Crystal record: HfNbAsP (P-6m2)

This crystal was built from HfZrAsP (P-6m2) by replacing Zr by Nb.

We optimised the atoms and lattice with plane-wave r2SCAN in our DFT code, keeping the symmetry. For comparison we relaxed it with PBEsol (our DFT code) and the machine-learned potential MACE-MPA-0.

Computing times, on virtual CPUs of a shared Intel Xeon server
Method | k-points | One run
r2SCAN (our DFT code) | 12×12×3 | 1.9 min on 1 CPU
PBEsol (our DFT code) | 12×12×3 | 80 s on 1 CPU
OFR2 (VASP) | 12×12×3 | not given
rSCAN (GPAW) | 12×12×3 | not given
HSE06 (our DFT code) | 10×10×3 | 68 s on 8 CPUs
MACE-MPA-0 | n/a | under 1 s on 1 CPU
PBEsol+DMFT (w2dynamics) | 12×12×4 | not given
One run is the wall time to compute the 8-atom cell from scratch, at fixed geometry with those k-points, plus any analysis of its bands, orbitals and charges, which differs between methods. DMFT's k-points and times are for primitive cells, which can have fewer atoms, and one run covers its bands and all the iterations of its loop.

The formation energy's elemental references include orthorhombic P. The density of states is a broadened average over interpolated bands, and can be 20% or more from the value at the Fermi level itself.

The crystal is hexagonal (P-6m2). Its primitive cell in extended XYZ format, in Å:
8
Lattice="3.6892 0 0 -1.8446 3.1949 0 0 0 12.1587" pbc="T T T"
P 1.845 1.065 2.963
P 1.845 1.065 9.196
As 0 0 0
As 0 2.13 6.079
Nb 0 2.13 1.688
Nb 0 2.13 10.471
Hf 0 0 4.331
Hf 0 0 7.828

Formation energy (eV/atom): r2SCAN gives −1.080, PBEsol gives −1.018, MACE-MPA-0 gives −0.940
Volume per atom (Å³): r2SCAN gives 17.91, PBEsol gives 17.47, MACE-MPA-0 gives 17.90
Bulk modulus (GPa): PBEsol gives 159, MACE-MPA-0 gives 147
Density of states at E_F (states/eV per atom): r2SCAN gives 0.42, PBEsol gives 0.43
Shear modulus (GPa): PBEsol gives 90, MACE-MPA-0 gives 81
Debye temperature from elasticity (K): PBEsol gives 404, MACE-MPA-0 gives 384
Highest phonon at Γ (cm⁻¹): PBEsol gives 413, MACE-MPA-0 gives 356

It has no band gap in r2SCAN, and the states at the Fermi level are mainly Nb d and Hf d. It has none in HSE06 either. Dynamical mean-field theory (PBEsol+DMFT in w2dynamics; U = 3 eV and J = 0.48 eV on Nb d; a static U of 2 eV on As p and 2 eV on P p) describes the paramagnet at 600 K. Such results depend on U and J, and some true Mott insulators stay metals. The paramagnet is a Fermi liquid. It has a mass enhancement of 1.1 and no large unscreened d moment.

At 0 K, PBEsol finds no imaginary vibration at the zone centre.